Crystal record: Na4Au2CS (Amm2)

This crystal was derived from Na4Au2CSe (Amm2; itself made from Na2AgSb by substitution) by replacing Se by S.

Quantum ESPRESSO relaxed the cell in PBEsol, with GBRV 1.5 ultrasoft PBEsol pseudopotentials, cutoffs of 40 Ry for the orbitals and 320 Ry for the density, and Gaussian smearing of 0.1 eV. A copy was also relaxed with the machine-learned potential PET-OMAD-S and PBE+D3(BJ) (VASP).

Computing times, on virtual CPUs of a shared server
Method | k-points | One run
PBEsol (Quantum ESPRESSO) | 6×7×7 | 2 min on 6 CPUs
PBE+D3(BJ) (VASP) | 6×7×7 | not given
revTPSS (VASP) | 6×7×7 | not given
PET-OMAD-S | n/a | under 1 s on 1 CPU
One run is the wall time to compute the 8-atom cell from scratch, at fixed geometry with those k-points, plus any analysis of its bands, orbitals and charges, which differs between methods.

A machine-learned potential finds that this structure, once disturbed, distorts and gains at least 39 meV per atom. The density of states is a broadened average over interpolated bands, and can be 20% or more from the value at the Fermi level itself. The orbitals' densities at the program's own Fermi level add up to more than the PBEsol density of states. Two such values in three are over 10% too low, and some by half. The formation energy's elemental references include diamond-cubic C and the S8 molecule.

The crystal is orthorhombic (Amm2). Its primitive cell in JSON:
{"lattice_angstrom": [[-5.7558, 0.0, 0.0], [0.0, 4.2194, -3.1843], [0.0, -4.2194, -3.1843]], "species": ["C", "Na", "Na", "Na", "Na", "S", "Au", "Au"], "fractional": [[0.0, 0.7624, 0.7624], [0.0, 0.9454, 0.2924], [0.5, 0.0494, 0.6714], [0.0, 0.2924, 0.9454], [0.5, 0.6714, 0.0494], [0.5, 0.2146, 0.2146], [0.2428, 0.5322, 0.5322], [0.7572, 0.5322, 0.5322]]}

Property | PBEsol | PET-OMAD-S | PBE+D3(BJ)
Formation energy (eV/atom) | −0.105 | −0.120 | −0.168
Volume per atom (Å³) | 19.33 | 19.29 | 18.90
Density of states at E_F (states/eV per atom) | 0.04 | n/a | 0.05

It has no band gap in PBEsol.

At 0 K, PET-OMAD-S finds almost no stiffness against one strain.